Relaxed structures: In2PAs

In In2PAs, every P atom was replaced by N or Sb. Each began in the structure of In2PAs, and the atoms and the lattice relaxed within its symmetry.

In2PAs (R3m), relaxed in r2SCAN (our DFT code):
{"group": "R3m", "cell": {"a": 4.247, "c": 20.82}, "sites": [["As", "3a", 0, 0, 0.6221], ["In", "3a", 0, 0, 0.4953], ["In", "3a", 0, 0, 0.9998], ["P", "3a", 0, 0, 0.1228]]}

In2PAs (R3m), relaxed in optB88-vdW (VASP):
{"group": "R3m", "cell": {"a": 4.287, "c": 21.023}, "sites": [["As", "3a", 0, 0, 0.3779], ["In", "3a", 0, 0, 0], ["In", "3a", 0, 0, 0.5049], ["P", "3a", 0, 0, 0.8772]]}

In2PAs (R3m), relaxed in vdW-DF3-opt1 (Quantum ESPRESSO):
{"group": "R3m", "cell": {"a": 4.244, "c": 20.814}, "sites": [["As", "3a", 0, 0, 0.3779], ["In", "3a", 0, 0, 0.0001], ["In", "3a", 0, 0, 0.5049], ["P", "3a", 0, 0, 0.8772]]}

In2PAs (R3m), relaxed in HSE06 (our DFT code):
{"group": "R3m", "cell": {"a": 4.244, "c": 20.81}, "sites": [["As", "3a", 0, 0, 0.6221], ["In", "3a", 0, 0, 0.4952], ["In", "3a", 0, 0, 0.9998], ["P", "3a", 0, 0, 0.1228]]}

In2PAs (R3m), relaxed in HISS (our DFT code):
{"group": "R3m", "cell": {"a": 4.215, "c": 20.67}, "sites": [["As", "3a", 0, 0, 0.6222], ["In", "3a", 0, 0, 0.4953], ["In", "3a", 0, 0, 0.9998], ["P", "3a", 0, 0, 0.1228]]}

In2NAs (R3m), relaxed in r2SCAN (our DFT code):
{"group": "R3m", "cell": {"a": 3.888, "c": 19.716}, "sites": [["As", "3a", 0, 0, 0.619], ["In", "3a", 0, 0, 0.0131], ["In", "3a", 0, 0, 0.485], ["N", "3a", 0, 0, 0.1229]]}

In2NAs (R3m), relaxed in vdW-DF3-opt1 (Quantum ESPRESSO):
{"group": "R3m", "cell": {"a": 3.868, "c": 19.878}, "sites": [["As", "3a", 0, 0, 0.3817], ["In", "3a", 0, 0, 0.5156], ["In", "3a", 0, 0, 0.9858], ["N", "3a", 0, 0, 0.877]]}

In2NAs (R3m), relaxed in HSE06 (our DFT code):
{"group": "R3m", "cell": {"a": 3.885, "c": 19.645}, "sites": [["As", "3a", 0, 0, 0.6192], ["In", "3a", 0, 0, 0.0128], ["In", "3a", 0, 0, 0.4852], ["N", "3a", 0, 0, 0.1227]]}

In2SbAs (R3m), relaxed in optB88-vdW (VASP):
{"group": "R3m", "cell": {"a": 4.526, "c": 22.193}, "sites": [["As", "3a", 0, 0, 0.3772], ["In", "3a", 0, 0, 0.0071], ["In", "3a", 0, 0, 0.4977], ["Sb", "3a", 0, 0, 0.8781]]}

In2SbAs (R3m), relaxed in vdW-DF3-opt1 (Quantum ESPRESSO):
{"group": "R3m", "cell": {"a": 4.473, "c": 21.938}, "sites": [["As", "3a", 0, 0, 0.6229], ["In", "3a", 0, 0, 0.5023], ["In", "3a", 0, 0, 0.9929], ["Sb", "3a", 0, 0, 0.1218]]}

In2SbAs (R3m), relaxed in HSE06 (our DFT code):
{"group": "R3m", "cell": {"a": 4.477, "c": 21.956}, "sites": [["As", "3a", 0, 0, 0.3772], ["In", "3a", 0, 0, 0.0071], ["In", "3a", 0, 0, 0.4977], ["Sb", "3a", 0, 0, 0.878]]}

In2SbAs (R3m), relaxed in HISS (our DFT code):
{"group": "R3m", "cell": {"a": 4.444, "c": 21.759}, "sites": [["As", "3a", 0, 0, 0.3772], ["In", "3a", 0, 0, 0.0068], ["In", "3a", 0, 0, 0.4981], ["Sb", "3a", 0, 0, 0.8779]]}
